Relaxed structures: GeSiC3

One point defect at a time was put into GeSiC3: C vacancy (next to 3 C); Ge vacancy (site 2 of 2). The perfect cell has 50 atoms. Its lattice was held, and the atoms relaxed.

GeSiC3 (Cm), relaxed in PBEsol:
{"group": "Cm", "cell": {"a": 5.211, "b": 16.109, "c": 2.788, "beta": 122.35}, "sites": [["C", "4b", 0.039, 0.3031, 0.0389], ["C", "4b", 0.2628, 0.3754, 0.2628], ["C", "4b", 0.4559, 0.3797, 0.9558], ["Ge", "2a", 0.0854, 0.5, 0.0855], ["Ge", "2a", 0.12, 0, 0.1201], ["Si", "4b", 0.2647, 0.2016, 0.2646]]}

A neutral C vacancy (next to 3 C) in GeSiC3 (Cm), 50-atom cell, relaxed in r2SCAN:
49
Lattice="-5.6158 0 4.3905 -2.8079 0 -8.781 4.2118 -8.0638 2.1952" pbc="T T T"
Ge -2.759 -0.011 -8.204
C -1.405 -3.275 -6.454
Ge -4.306 -0.002 -6.291
Si -1.409 -4.775 -5.423
C -4.371 -1.966 -5.369
C -5.746 -1.933 -4.568
C -3.219 -1.874 -4.413
C -2.805 -4.876 -4.228
C -0.009 -4.946 -4.226
Ge -2.724 -0.092 -3.88
Ge -5.747 -0.003 -3.824
Si 0.014 -3.304 -3.261
Si -2.829 -3.237 -3.253
C -0.025 -6.123 -3.236
C -2.821 -6.049 -3.246
Si -5.63 -3.24 -3.165
C 1.389 -6.17 -2.363
C -4.217 -6.146 -2.382
C -1.429 -6.125 -2.372
C -1.39 -3.126 -2.089
C -4.168 -3.26 -1.989
Ge -1.277 -0.018 -1.942
Si -1.411 -4.762 -1.051
C -1.346 -1.967 -1.069
Si -4.215 -4.866 -1.011
Si 1.403 -4.808 -1.019
C -4.038 -2.249 -0.891
C -2.684 -1.923 -0.227
C 0 -1.921 -0.195
C -5.197 -2.011 -0.088
C -0.017 -4.791 0.145
C -2.809 -4.85 0.164
Ge -0.009 -7.851 0.303
Ge -5.498 -0.109 0.321
Ge -2.813 -7.965 0.482
C 2.812 -6.061 1.141
C -2.788 -6.045 1.136
C -0.003 -5.982 1.093
Si -2.795 -3.24 1.176
Si 0.006 -3.193 1.223
C -1.386 -6.099 1.992
C 1.4 -6.119 1.968
C -4.215 -3.197 2.356
C -1.433 -3.149 2.4
Ge 1.321 -8.05 2.677
Si -1.396 -4.798 3.365
C -4.266 -2.02 3.355
C -2.791 -4.9 4.547
Ge -0.034 -8.047 4.751

A neutral C vacancy (next to 3 C) in GeSiC3 (Cm), 50-atom cell, relaxed in PBEsol:
49
Lattice="-5.5762 0 4.4026 -2.7881 0 -8.8052 4.1822 -8.0543 2.2013" pbc="T T T"
Ge -2.787 -0.009 -8.258
C -1.401 -3.229 -6.441
Si -1.397 -4.759 -5.437
C -4.346 -2.026 -5.376
C -5.708 -1.944 -4.592
C -3.187 -1.917 -4.454
C -2.785 -4.895 -4.233
C -0.007 -4.92 -4.232
Ge -0.08 -8.05 -4.046
Ge -2.718 -0.093 -3.963
Ge -5.638 -0.006 -3.847
Si -2.805 -3.253 -3.265
Si 0.02 -3.274 -3.28
C -0.015 -6.072 -3.235
C -2.797 -6.041 -3.239
Si -5.592 -3.22 -3.176
C -4.188 -6.122 -2.4
C -1.409 -6.108 -2.387
C 1.39 -6.14 -2.394
C -1.378 -3.131 -2.086
C -4.145 -3.216 -1.995
Ge -1.342 -0.02 -1.903
Si -1.397 -4.766 -1.054
C -1.338 -1.992 -1.066
Si -4.186 -4.836 -1.024
Si 1.396 -4.806 -1.026
C -4.017 -2.123 -0.962
C -2.659 -1.93 -0.226
C -0.006 -1.936 -0.21
C -5.181 -1.96 -0.093
C -2.789 -4.851 0.167
C -0.012 -4.826 0.162
Ge 0.051 -7.967 0.337
Ge -2.8 -7.963 0.439
Ge -5.527 -0.089 0.386
C -2.779 -6.035 1.136
C 0.01 -6 1.12
C 2.791 -6.019 1.164
Si -2.783 -3.236 1.166
Si 0 -3.197 1.223
C -1.38 -6.118 1.98
C 1.398 -6.092 1.974
C -4.187 -3.183 2.373
C -1.433 -3.17 2.409
Ge 1.364 -8.036 2.69
Si -1.388 -4.816 3.367
C -4.239 -2.03 3.372
C -2.773 -4.886 4.573
Ge -0.008 -8.041 4.774

A neutral Ge vacancy (site 2 of 2) in GeSiC3 (Cm), 50-atom cell, relaxed in r2SCAN:
49
Lattice="-5.6158 0 4.3905 -2.8079 0 -8.781 4.2118 -8.0638 2.1952" pbc="T T T"
Ge -2.77 0 -8.132
C -1.405 -3.154 -6.403
Ge -4.333 0 -6.241
C -1.407 -1.901 -5.455
Si -1.406 -4.808 -5.431
C -4.276 -1.983 -5.398
C -5.616 -2.056 -4.575
C -2.818 -1.849 -4.581
C -2.81 -4.885 -4.233
C -0.007 -4.9 -4.231
Ge -2.9 0 -3.749
C -0.065 -6.081 -3.203
C -2.756 -6.032 -3.169
Si -5.616 -3.255 -3.209
Si -2.808 -3.224 -3.226
Si -0.009 -3.243 -3.228
C -4.205 -6.159 -2.352
C 1.394 -6.214 -2.385
C -1.405 -6.007 -2.379
Ge -6.789 0 -2.072
Ge -4.456 0 -2.068
C -4.208 -3.181 -2.021
C -1.403 -3.121 -2.024
Ge -1.348 0 -1.916
C -4.216 -1.943 -1.091
C -1.388 -1.935 -1.057
Si -4.207 -4.819 -1.017
Si -1.404 -4.809 -1.014
Si 1.404 -4.84 -1.03
C -5.613 -1.88 -0.194
C -2.812 -1.887 -0.21
C 0.006 -1.905 -0.157
C -2.809 -4.91 0.183
C 0.003 -4.883 0.174
Ge -2.925 0 0.525
Ge -5.441 0 0.619
C -2.811 -6.163 1.131
C -0.004 -6.121 1.105
C 2.824 -6.129 1.138
Si -2.81 -3.256 1.154
Si 0.005 -3.244 1.179
C -1.401 -6.184 2.002
C 1.399 -6.177 1.985
C -4.214 -3.179 2.353
C -1.411 -3.164 2.355
Ge -4.092 0 2.731
Si -1.413 -4.821 3.358
C -4.16 -2.032 3.417
C -2.807 -4.942 4.562

A neutral Ge vacancy (site 2 of 2) in GeSiC3 (Cm), 50-atom cell, relaxed in PBEsol:
49
Lattice="-5.5762 0 4.4026 -2.7881 0 -8.8052 4.1822 -8.0543 2.2013" pbc="T T T"
Ge -2.751 0 -8.201
C -1.397 -3.139 -6.412
Ge -4.277 0 -6.232
Si -1.397 -4.798 -5.451
C -1.4 -1.918 -5.46
C -4.239 -2.008 -5.409
C -5.58 -2.06 -4.613
C -2.798 -1.867 -4.606
C -2.794 -4.88 -4.244
C -0.006 -4.895 -4.238
Ge -2.88 0 -3.792
C -2.75 -5.992 -3.177
C -0.057 -6.046 -3.207
Si -5.576 -3.239 -3.214
Si -2.79 -3.224 -3.241
Si -0.01 -3.238 -3.247
C 1.385 -6.187 -2.405
C -4.177 -6.121 -2.378
C -1.397 -5.994 -2.412
Ge -6.76 0 -2.061
C -4.178 -3.166 -2.017
C -1.395 -3.133 -2.029
Ge -4.39 0 -2.032
Ge -1.356 0 -1.885
C -4.18 -1.959 -1.072
Si -4.178 -4.81 -1.025
Si -1.394 -4.815 -1.012
Si 1.392 -4.83 -1.04
C -1.38 -1.976 -1.045
C -5.576 -1.884 -0.206
C -2.788 -1.91 -0.215
C 0.005 -1.933 -0.177
C -2.791 -4.915 0.192
C 0.004 -4.889 0.185
Ge -2.88 0 0.511
Ge -5.417 0 0.613
C -2.794 -6.137 1.144
C 0.002 -6.095 1.129
C 2.802 -6.079 1.156
Si -2.791 -3.256 1.153
Si 0.004 -3.245 1.177
C -1.394 -6.17 1.995
C 1.394 -6.144 1.986
C -4.188 -3.175 2.36
C -1.4 -3.159 2.366
Ge -4.064 0 2.76
Si -1.404 -4.816 3.357
C -4.144 -2.062 3.427
C -2.789 -4.922 4.574
